Relaxed structures: ScPb2NbO6

One point defect at a time was put into ScPb2NbO6: O vacancy (next to 1 Nb); O vacancy (next to 2 Sc); Pb vacancy. The perfect cell has 30 atoms. Its lattice was held, and the atoms relaxed.

A neutral O vacancy (next to 1 Nb) in ScPb2NbO6 (Amm2), 30-atom cell, relaxed in PBEsol (VASP):
29
Lattice="0 0 -5.8939 -8.0331 0 0 0 8.6913 -2.947" pbc="T T T"
O 0 4.229 -7.23
O -4.017 7.133 -7.108
Pb -6.103 6.071 -6.123
Pb -1.93 6.071 -6.123
Pb -5.731 0.08 -5.918
Pb -2.302 0.08 -5.918
Nb 0 2.944 -5.893
Sc -4.017 2.995 -5.857
Sc -4.017 8.652 -5.755
O -6.132 8.533 -5.662
O -1.901 8.533 -5.662
O -6.128 2.783 -5.601
O -1.905 2.783 -5.601
O 0 4.284 -4.272
O 0 1.334 -4.224
O -4.017 1.499 -4.161
O -4.017 4.267 -4.229
O 0 7.244 -4.115
O -4.017 7.388 -4.085
Pb -5.694 2.986 -3.084
Pb -2.339 2.986 -3.084
Nb 0 5.737 -3.057
Sc -4.017 5.807 -2.85
Nb 0 0.228 -2.77
O -6.144 5.805 -2.624
O -1.889 5.805 -2.624
O -4.017 4.17 -1.543
O -4.017 1.334 -1.193
O 0 1.366 -1.218

A neutral O vacancy (next to 2 Sc) in ScPb2NbO6 (Amm2), 30-atom cell, relaxed in PBEsol (VASP):
29
Lattice="0 0 -5.8939 -8.0331 0 0 0 8.6913 -2.947" pbc="T T T"
O 0 4.298 -7.205
O -4.017 4.46 -7.132
O 0 7.257 -7.135
Pb -5.735 5.94 -6.137
Pb -2.298 5.94 -6.137
Nb 0 2.91 -5.987
Nb 0 8.679 -5.917
Sc -4.017 2.925 -5.836
O -6.129 2.821 -5.556
O -1.905 2.821 -5.556
O -6.108 8.685 -5.552
O -1.925 8.685 -5.552
O -4.017 1.484 -4.18
O -4.017 4.22 -4.183
O 0 4.328 -4.187
O 0 7.237 -4.195
O 0 1.454 -4.133
O -4.017 7.35 -4.099
Pb -5.884 2.867 -3.206
Pb -2.149 2.867 -3.206
Nb 0 5.788 -3.017
Sc -4.017 5.718 -2.924
Sc -4.017 0.068 -2.775
O -6.113 5.826 -2.619
O -1.92 5.826 -2.619
O -4.017 1.339 -1.187
O 0 1.424 -1.231
Pb -5.824 0.007 -0.136
Pb -2.21 0.007 -0.136

A neutral Pb vacancy in ScPb2NbO6 (Amm2), 30-atom cell, relaxed in PBEsol (VASP):
29
Lattice="0 0 -5.8939 -8.0331 0 0 0 8.6913 -2.947" pbc="T T T"
O -4.49 7.369 -7.393
O -7.838 7.261 -7.145
O -0.139 4.388 -6.958
O -3.958 4.612 -6.943
Pb -5.927 5.783 -6.09
Pb -1.97 5.644 -6.017
Nb -0.012 2.787 -5.913
Sc -3.985 2.953 -5.795
O -6.153 3.091 -5.618
O -1.929 2.899 -5.439
O -4.49 1.322 -4.446
O -4.061 7.196 -4.353
O -0.082 7.15 -4.298
O -7.838 1.431 -4.198
O -3.958 4.079 -3.996
O -0.139 4.303 -4.011
Pb -5.927 2.908 -3.143
Pb -1.97 3.047 -3.07
Nb -0.012 0 -2.963
Nb -0.012 5.904 -2.966
Sc -3.908 0 -2.903
O -1.891 0 -2.921
Sc -3.985 5.739 -2.848
O -6.153 5.601 -2.671
O -1.929 5.792 -2.492
O -6.154 0 -2.213
O -4.061 1.495 -1.406
O -0.082 1.541 -1.351
Pb -5.148 0 -0.199
